Relaxed structures: AlBr4

The amount of Cl in AlBr4 was varied, by putting it in place of one Br atom (site 2 of 4) in cells of 50, 30 and 10 atoms. In each cell the atoms and the lattice relaxed.

AlBr4 (P-1), relaxed in PBEsol+D3(BJ) (VASP):
{"group": "P-1", "cell": {"a": 6.644, "b": 6.862, "c": 7.188, "alpha": 89.85, "beta": 86.76, "gamma": 66.93}, "sites": [["Al", "2i", 0.23, 0.0359, 0.5907], ["Br", "2i", 0.0189, 0.7909, 0.6364], ["Br", "2i", 0.1694, 0.167, 0.8878], ["Br", "2i", 0.3144, 0.6025, 0.0437], ["Br", "2i", 0.449, 0.2634, 0.4886]]}

AlBr4 (P-1), relaxed in r2SCAN+rVV10 (VASP):
{"group": "P-1", "cell": {"a": 6.742, "b": 7.06, "c": 7.321, "alpha": 90.8, "beta": 93.0, "gamma": 112.28}, "sites": [["Al", "2i", 0.2313, 0.9654, 0.4103], ["Br", "2i", 0.0126, 0.203, 0.3704], ["Br", "2i", 0.1752, 0.8417, 0.1172], ["Br", "2i", 0.3204, 0.3993, 0.9578], ["Br", "2i", 0.458, 0.7454, 0.5084]]}

AlBr4 (P-1), relaxed in vdW-DF-cx (SIESTA):
{"group": "P-1", "cell": {"a": 6.749, "b": 7.069, "c": 7.377, "alpha": 89.92, "beta": 87.65, "gamma": 66.64}, "sites": [["Al", "2i", 0.2315, 0.0353, 0.5911], ["Br", "2i", 0.0179, 0.7958, 0.6379], ["Br", "2i", 0.1786, 0.1602, 0.8855], ["Br", "2i", 0.3153, 0.6029, 0.0461], ["Br", "2i", 0.4502, 0.2604, 0.4922]]}

Cl substituting for Br (site 2 of 4) in AlBr4 (P-1), 2.5% Cl, relaxed in r2SCAN+D3(BJ) (our DFT code):
50
Lattice="-3.8432 6.9748 7.6119 -9.7161 -6.1647 0.3348 10.4102 -6.8443 6.8311" pbc="T T T"
Br -8.111 -5.149 1.163
Br -0.562 -1.207 2.738
Al -1.341 -6.225 3.016
Al -8.093 -5.911 3.295
Al -5.1 0.538 3.268
Br 2.853 -1.685 3.449
Br 0.829 -4.859 3.674
Br -3.883 -1.392 3.807
Br -5.913 -4.555 3.91
Br -2.921 1.9 3.919
Al -4.692 -6.487 4.439
Br 4.247 -5.331 4.38
Al -1.694 -0.032 4.437
Br -2.513 -5.021 4.666
Br 0.494 1.409 4.676
Br -6.265 1.736 4.928
Br 2.077 -7.546 6.313
Br -4.717 -7.225 6.578
Br -1.7 -0.797 6.567
Br 4.692 -9.244 6.754
Br -8.464 -0.481 6.841
Br -2.126 -8.934 6.996
Br 0.938 -2.452 7.012
Br -2.919 4.309 7.193
Br -5.894 -2.241 7.295
Br -0.311 -10.309 7.526
Br 2.739 -3.853 7.521
Br -1.132 2.916 7.733
Br -4.046 -3.58 7.796
Br 5.334 -5.567 7.96
Br -7.75 3.193 8.058
Br -1.412 -5.251 8.22
Cl 1.449 1.195 8.308
Br -5.153 1.471 8.482
Br 3.128 -7.767 9.87
Br -3.606 -7.474 10.123
Br -0.65 -1.003 10.103
Al 1.524 0.474 10.281
Al -1.431 -6 10.356
Br -7.367 -0.711 10.396
Br 2.763 -1.461 10.772
Br -0.208 -7.934 10.882
Br 0.74 -4.643 11.017
Br -6.005 -4.341 11.207
Br -3.966 -1.179 11.173
Al 4.927 -0.106 11.43
Al 1.965 -6.576 11.536
Al -1.779 0.185 11.792
Br -2.606 -4.808 12.013
Br 4.907 -0.842 13.574

Cl substituting for Br (site 2 of 4) in AlBr4 (P-1), 2.5% Cl, relaxed in rVV10 (our DFT code):
50
Lattice="-3.7647 6.7869 7.5035 -9.9498 -6.1427 0.2438 10.5752 -6.5832 6.8542" pbc="T T T"
Br -8.248 -5.102 1.022
Br -0.539 -1.231 2.685
Al -1.401 -6.108 2.954
Al -8.258 -5.874 3.182
Al -5.149 0.468 3.17
Br 2.933 -1.681 3.446
Br 0.802 -4.681 3.639
Br -3.916 -1.467 3.727
Br -6.048 -4.462 3.825
Br -2.934 1.892 3.848
Al -4.811 -6.403 4.372
Br 4.28 -5.117 4.392
Al -1.687 -0.042 4.392
Br -2.588 -4.896 4.619
Br 0.54 1.432 4.664
Br -6.33 1.677 4.842
Br 2.038 -7.388 6.325
Br -4.857 -7.159 6.533
Br -1.731 -0.828 6.544
Br 4.681 -8.985 6.709
Br -8.599 -0.596 6.76
Br -2.227 -8.762 6.895
Br 0.94 -2.378 6.932
Br -2.894 4.198 7.091
Br -5.996 -2.252 7.159
Br -0.313 -10.106 7.461
Br 2.84 -3.751 7.474
Br -4.049 -3.559 7.695
Br -1.01 2.836 7.666
Br 5.472 -5.357 7.862
Br -7.749 3.033 7.916
Br -1.381 -5.125 8.066
Cl 1.604 1.222 8.184
Br -5.116 1.414 8.287
Br 3.2 -7.615 9.774
Br -3.641 -7.407 9.968
Br -0.558 -1.029 9.974
Al -1.421 -5.889 10.226
Br -7.393 -0.821 10.204
Al 1.659 0.491 10.175
Br 2.907 -1.456 10.69
Br -0.185 -7.832 10.769
Br 0.782 -4.473 10.915
Br -6.071 -4.253 11.046
Br -3.93 -1.256 11.017
Al 5.106 -0.054 11.376
Al 2.021 -6.416 11.453
Al -1.71 0.169 11.67
Br -2.615 -4.693 11.897
Br 5.068 -0.803 13.546

Cl substituting for Br (site 2 of 4) in AlBr4 (P-1), 2.5% Cl, relaxed in vdW-DF-cx (SIESTA):
50
Lattice="-3.7511 6.7583 7.5087 -9.7689 -6.1337 0.333 10.4129 -6.7168 6.9436" pbc="T T T"
Br -8.163 -5.083 1.092
Br -0.531 -1.243 2.668
Al -1.35 -6.158 3.072
Al -5.066 0.47 3.23
Al -8.133 -5.889 3.252
Br 2.9 -1.718 3.426
Br 0.782 -4.752 3.766
Br -3.836 -1.486 3.821
Br -5.971 -4.494 3.854
Br -2.916 1.862 3.899
Al -1.664 -0.097 4.443
Al -4.739 -6.446 4.46
Br 4.22 -5.227 4.511
Br 0.509 1.359 4.719
Br -2.573 -4.962 4.752
Br -6.265 1.658 4.934
Br 2.073 -7.508 6.451
Br -4.836 -7.174 6.644
Br -1.676 -0.902 6.603
Br -8.469 -0.608 6.844
Br 4.71 -9.117 6.877
Br -2.263 -8.825 6.969
Br 0.979 -2.46 7.028
Br -2.941 4.19 7.059
Br -5.89 -2.296 7.243
Br -0.387 -10.2 7.578
Br 2.833 -3.878 7.607
Br -1.104 2.78 7.669
Br -3.983 -3.636 7.828
Br 5.417 -5.506 7.991
Br -7.582 2.974 8.044
Br -1.354 -5.248 8.192
Cl 1.504 1.152 8.224
Br -5.008 1.314 8.389
Br 3.18 -7.725 9.894
Br -0.57 -1.109 10.03
Br -3.56 -7.514 10.085
Al 1.586 0.389 10.229
Br -7.267 -0.88 10.287
Al -1.403 -6.014 10.365
Br 2.852 -1.571 10.752
Br -0.153 -7.965 10.944
Br 0.731 -4.606 11.049
Br -6.01 -4.364 11.141
Br -3.869 -1.349 11.19
Al 4.99 -0.179 11.429
Al 1.988 -6.557 11.614
Al -1.701 0.049 11.798
Br -2.616 -4.838 12.069
Br 4.915 -0.92 13.618

Cl substituting for Br (site 2 of 4) in AlBr4 (P-1), 4.17% Cl, relaxed in r2SCAN+D3(BJ) (our DFT code):
30
Lattice="6.8319 -0.5274 -7.6527 -3.6676 6.5353 -7.0944 2.8782 6.6799 7.3128" pbc="T T T"
Al 1.458 5.992 -10.328
Br 3.646 7.433 -10.083
Br 1.432 5.235 -8.196
Br 4.061 3.566 -7.777
Br 5.87 2.177 -7.264
Br 2.112 8.91 -6.98
Cl 4.652 7.173 -6.477
Br -2.033 7.528 -6.26
Br 2.508 5.018 -4.683
Br 5.486 11.482 -4.691
Al 4.69 6.484 -4.492
Al -2.04 6.784 -4.12
Br 5.915 4.55 -3.975
Br 6.867 7.841 -3.889
Br 3.9 1.389 -3.756
Br 2.154 11.315 -3.667
Br -0.813 4.848 -3.616
Br 0.137 8.14 -3.484
Al 8.078 5.912 -3.315
Al 1.375 6.206 -2.999
Br 3.553 7.672 -2.804
Br 0.554 1.219 -2.732
Br 8.036 5.195 -1.168
Br 1.4 5.438 -0.868
Br 3.989 3.766 -0.419
Br 0.101 10.49 -0.175
Br 1.94 9.133 0.317
Br 4.592 7.476 0.782
Br 2.424 5.232 2.695
Al 4.596 6.712 2.912

Cl substituting for Br (site 2 of 4) in AlBr4 (P-1), 4.17% Cl, relaxed in rVV10 (our DFT code):
30
Lattice="6.8783 -0.4458 -7.5166 -3.7223 6.357 -7.0524 3.0647 6.5762 7.2677" pbc="T T T"
Al 1.456 5.886 -10.193
Br 3.684 7.36 -9.919
Br 1.398 5.105 -8.041
Br 4.06 3.538 -7.68
Br 5.969 2.18 -7.133
Br 2.213 8.734 -6.879
Cl 4.795 7.104 -6.424
Br -2 7.376 -6.272
Br 2.591 4.895 -4.634
Br 5.685 11.26 -4.613
Al 4.818 6.409 -4.42
Al -2.03 6.62 -4.107
Br 6.049 4.46 -3.884
Br 7.023 7.812 -3.784
Br 3.932 1.465 -3.685
Br -0.786 4.676 -3.586
Br 2.3 11.041 -3.61
Br 0.181 8.033 -3.443
Al 8.244 5.87 -3.192
Al 1.436 6.092 -2.942
Br 0.534 1.241 -2.676
Br 3.656 7.602 -2.722
Br 8.178 5.141 -1.02
Br 1.438 5.31 -0.785
Br 4.049 3.738 -0.394
Br 0.179 10.282 -0.171
Br 2.118 8.957 0.35
Br 4.796 7.401 0.755
Br 2.565 5.1 2.672
Al 4.781 6.623 2.911

Cl substituting for Br (site 2 of 4) in AlBr4 (P-1), 4.17% Cl, relaxed in vdW-DF-cx (SIESTA):
30
Lattice="6.7881 -0.4028 -7.5906 -3.6633 6.4667 -7.1557 2.9749 6.5371 7.2573" pbc="T T T"
Al 1.437 5.995 -10.334
Br 3.608 7.461 -10.042
Br 1.388 5.218 -8.166
Br 4.02 3.618 -7.791
Br 5.891 2.226 -7.199
Br 2.169 8.826 -6.992
Cl 4.71 7.153 -6.566
Br -1.966 7.455 -6.373
Br 2.558 4.971 -4.756
Br 5.591 11.364 -4.805
Al 4.724 6.455 -4.535
Al -2.005 6.707 -4.191
Br 5.966 4.503 -3.955
Br 6.876 7.853 -3.933
Br 3.85 1.481 -3.747
Br 2.26 11.135 -3.738
Br -0.757 4.749 -3.635
Br 0.144 8.1 -3.544
Al 8.102 5.907 -3.289
Al 1.405 6.145 -3.016
Br 3.57 7.631 -2.79
Br 0.509 1.25 -2.67
Br 8.022 5.188 -1.099
Br 1.41 5.362 -0.845
Br 3.989 3.763 -0.442
Br 0.132 10.366 -0.305
Br 2.025 8.994 0.257
Br 4.676 7.408 0.694
Br 2.519 5.111 2.612
Al 4.67 6.621 2.861

Cl substituting for Br (site 2 of 4) in AlBr4 (P-1), 12.5% Cl, relaxed in r2SCAN+D3(BJ) (our DFT code):
10
Lattice="-6.7329 0.3261 0.3401 2.9507 6.431 -0.0241 0.1408 -0.2646 -7.2868" pbc="T T T"
Br -0.874 2.413 -6.896
Cl -5.035 1.032 -6.039
Br -4.208 5.294 -4.265
Al -4.984 0.336 -4.055
Br -0.804 4.829 -3.595
Br -2.802 1.684 -3.46
Al 1.374 6.184 -2.953
Br 0.615 1.188 -2.697
Br 1.343 5.445 -0.812
Br -2.832 4.058 -0.081

Cl substituting for Br (site 2 of 4) in AlBr4 (P-1), 12.5% Cl, relaxed in rVV10 (our DFT code):
10
Lattice="-6.8456 0.2432 0.2688 3.0772 6.3377 0.027 0.0663 -0.2814 -7.2005" pbc="T T T"
Br -0.9 2.317 -6.81
Cl -5.131 0.962 -6.08
Br -4.237 5.085 -4.254
Al -5.094 0.266 -4.075
Br -0.776 4.656 -3.545
Br -2.889 1.67 -3.446
Al 1.437 6.072 -2.868
Br 0.589 1.208 -2.636
Br 1.373 5.314 -0.704
Br -2.882 3.947 -0.104

Cl substituting for Br (site 2 of 4) in AlBr4 (P-1), 12.5% Cl, relaxed in PBEsol+D3(BJ) (VASP):
10
Lattice="-6.6382 0.2965 0.3388 2.9248 6.1822 -0.0388 0.1481 -0.2408 -7.0753" pbc="T T T"
Br -0.824 2.304 -6.696
Cl -4.961 1.038 -5.934
Br -4.09 5.023 -4.172
Al -4.909 0.327 -3.948
Br -0.729 4.578 -3.514
Br -2.792 1.689 -3.346
Al 1.381 5.946 -2.868
Br 0.585 1.203 -2.582
Br 1.342 5.176 -0.727
Br -2.83 3.905 -0.089

Cl substituting for Br (site 2 of 4) in AlBr4 (P-1), 12.5% Cl, relaxed in r2SCAN+rVV10 (VASP):
10
Lattice="-6.7262 0.3288 0.3344 2.9439 6.3768 0.0025 0.1372 -0.2908 -7.2092" pbc="T T T"
Br -0.873 2.362 -6.819
Cl -5.033 0.996 -6.01
Br -4.2 5.214 -4.183
Al -4.978 0.318 -4.021
Br -0.8 4.762 -3.526
Br -2.806 1.673 -3.437
Al 1.368 6.125 -2.89
Br 0.608 1.187 -2.674
Br 1.329 5.406 -0.743
Br -2.839 4.032 -0.059

Cl substituting for Br (site 2 of 4) in AlBr4 (P-1), 12.5% Cl, relaxed in vdW-DF-cx (SIESTA):
10
Lattice="-6.7361 0.255 0.2838 3.0171 6.3744 -0.0235 0.0806 -0.2337 -7.2485" pbc="T T T"
Br -0.886 2.381 -6.866
Cl -5.041 0.989 -6.128
Br -4.143 5.167 -4.331
Al -5.009 0.294 -4.097
Br -0.734 4.717 -3.574
Br -2.856 1.696 -3.502
Al 1.411 6.128 -2.925
Br 0.569 1.207 -2.633
Br 1.34 5.394 -0.74
Br -2.844 4.006 -0.146
